Orthorhombic Co3PdNi from first principles

The starting structure is that of Co (P6_3/mmc), with 1/5 of the Co replaced by Ni and 1/5 of the Co replaced by Pd in one ordered arrangement.

We optimised the atoms and lattice with plane-wave PBEsol in our DFT code, keeping the symmetry. We then ran the hybrid HSE06 (our DFT code) on the result. For comparison we relaxed it with the machine-learned potential MACE-MPA-0.

Computing times, on virtual CPUs of a shared AMD EPYC server
Method | k-points | One run
PBEsol (our DFT code) | 12×8×12 | 2.3 min on 4 CPUs
r2SCAN (VASP) | 12×8×12 | not given
HSE06 (our DFT code) | 11×8×11 | 4.6 min on 16 CPUs
MACE-MPA-0 | n/a | under 1 s on 1 CPU
PBEsol+DMFT (w2dynamics) | 14×8×14 | not given
One run is the wall time to compute the 10-atom cell from scratch, at fixed geometry with those k-points, plus any analysis of its bands, orbitals and charges, which differs between methods. DMFT's k-points and times are for primitive cells, which can have fewer atoms, and one run covers its bands and all the iterations of its loop.

HSE06 tends to make a metal's bands too wide and its moments too large, so a GGA is often nearer to measurement. The density of states is a broadened average over interpolated bands, and can be 20% or more from the value at the Fermi level itself. Bulk Co3PdNi was computed with parallel spins. At its relaxed geometry under PBEsol, the lower of two antiparallel starts ends within 15 meV per magnetic atom, so the true order is left open. The k-mesh alone can make changes of about 3% in the density of states, so its trend here is hardly resolved.

The crystal is orthorhombic, Cmcm (No. 63), with a = 2.535 Å, b = 22.325 Å, c = 4.029 Å. Its sites are Co 4c (0, 0.1240, 3/4), 4c (0, 0.0628, 1/4), 4c (0, 0.4686, 1/4); Ni 4c (0, 0.6566, 1/4); Pd 4c (0, 0.2755, 1/4).

At 0 K, MACE-MPA-0 finds no imaginary vibration in a supercell of 80 atoms. In PBEsol it is unstable against its elements.

Property | PBEsol | HSE06 | MACE-MPA-0
Formation energy (eV/atom) | 0.051 | n/a | 0.042
Spin moment per atom (μB) | 1.21 | 1.39 | n/a
Volume per atom (Å³) | 11.40 | n/a | 12.01
Bulk modulus (GPa) | n/a | n/a | 186
Density of states within 0.4 eV of E_F (states/eV per atom) | 0.99 | 0.35 | n/a

It has no band gap in PBEsol, and the states at the Fermi level are mainly Co d and Ni d. It has none in HSE06 either. Dynamical mean-field theory (PBEsol+DMFT in w2dynamics; U = 7.3 eV and J = 0.88 eV on Co d; U = 8.5 eV and J = 0.93 eV on Ni d; U = 5.1 eV and J = 0.7 eV on Pd d) describes the paramagnet at 600 K. Such results depend on U and J. The paramagnet is a metal whose quasiparticles are damped, so its mass enhancement is rough. It has a mass enhancement of 2.5 and unscreened d moments of up to 1.1 μB.